Crystal record: Zn2Cd2SSe3 (P-421m)

This crystal was built from Zn4SSe3 (I-42m; itself made from ZnSe by substitution) by making a 2 + 2 superlattice of Zn and Mg (001) planes, then replacing Mg by Cd.

Method
HSE06: hybrid DFT (VASP), gave the structure
r2SCAN: meta-GGA DFT (VASP), relaxed for itself
SevenNet-0+D3(BJ): machine-learned potential, relaxed for itself

Computing times, on virtual CPUs of a shared Intel Xeon server
Method | k-points | One run
HSE06 (VASP) | 2×2×1 | not given
r2SCAN (VASP) | 4×4×2 | not given
MS2 (GPAW) | 4×4×2 | 16 min on 8 CPUs
B3PW91 (VASP) | 2×2×1 | not given
SevenNet-0+D3(BJ) | n/a | under 1 s on 1 CPU
One run is the wall time to compute the 16-atom cell from scratch, at fixed geometry with those k-points, plus any analysis of its bands, orbitals and charges, which differs between methods. Semilocal runs correct the energies, forces and stresses of HSE06 (VASP) for a coarse k-mesh, and a single run's time leaves them out.

The formation energy's elemental references include the S8 molecule. Optical values are for the mean permittivity over polarisations, from direct transitions, broadened by 0.1 eV or more, and lack excitons, local fields and phonons. They have a k-mesh of their own (6×6×4), which can leave them a few per cent off. For HSE06 they come from its own bands, often on a coarser mesh. The onset of absorption is not the band gap. In tests on known crystals, it was typically 23% too low in PBEsol and 8% too low in r2SCAN, but 9% too high with the hybrid HSE06. The HSE06 k-mesh is coarse, which can put its gap about 0.1 eV off.

Structure
data_Zn2Cd2SSe3
_symmetry_space_group_name_H-M 'P-421m'
_symmetry_Int_Tables_number 113
_cell_length_a 5.826
_cell_length_b 5.826
_cell_length_c 11.804
_cell_angle_alpha 90
_cell_angle_beta 90
_cell_angle_gamma 90
loop_
_atom_site_label
_atom_site_fract_x
_atom_site_fract_y
_atom_site_fract_z
S1 0 0.5 0.2275
Cd1 0.2434 0.2566 0.3611
Zn1 0.2412 0.7412 0.1171
Se1 0 0 0.5
Se2 0 0 0
Se3 0.5 0 0.2275

Stability
At 0 K, SevenNet-0+D3(BJ) finds no imaginary vibration in a supercell of 64 atoms.

Properties
Property | Method and value
Band gap (eV) | HSE06 gives 1.97, r2SCAN gives 1.43
Formation energy (eV/atom) | HSE06 gives −0.805, r2SCAN gives −0.802, SevenNet-0+D3(BJ) gives −0.649
Volume per atom (Å³) | HSE06 gives 25.04, r2SCAN gives 24.80, SevenNet-0+D3(BJ) gives 24.70
Onset of strong absorption (10 per μm), in eV | HSE06 gives 3.53, r2SCAN gives 3.04

In HSE06 the gap is direct; the valence edge is mainly Se p; the conduction edge is mainly Se s, Cd s and Zn s. All-electron WC in the program Elk disagrees on the band gap, giving 0.75 eV. Local-orbital LDA in the program SIESTA disagrees on the band gap, giving 0.82 eV.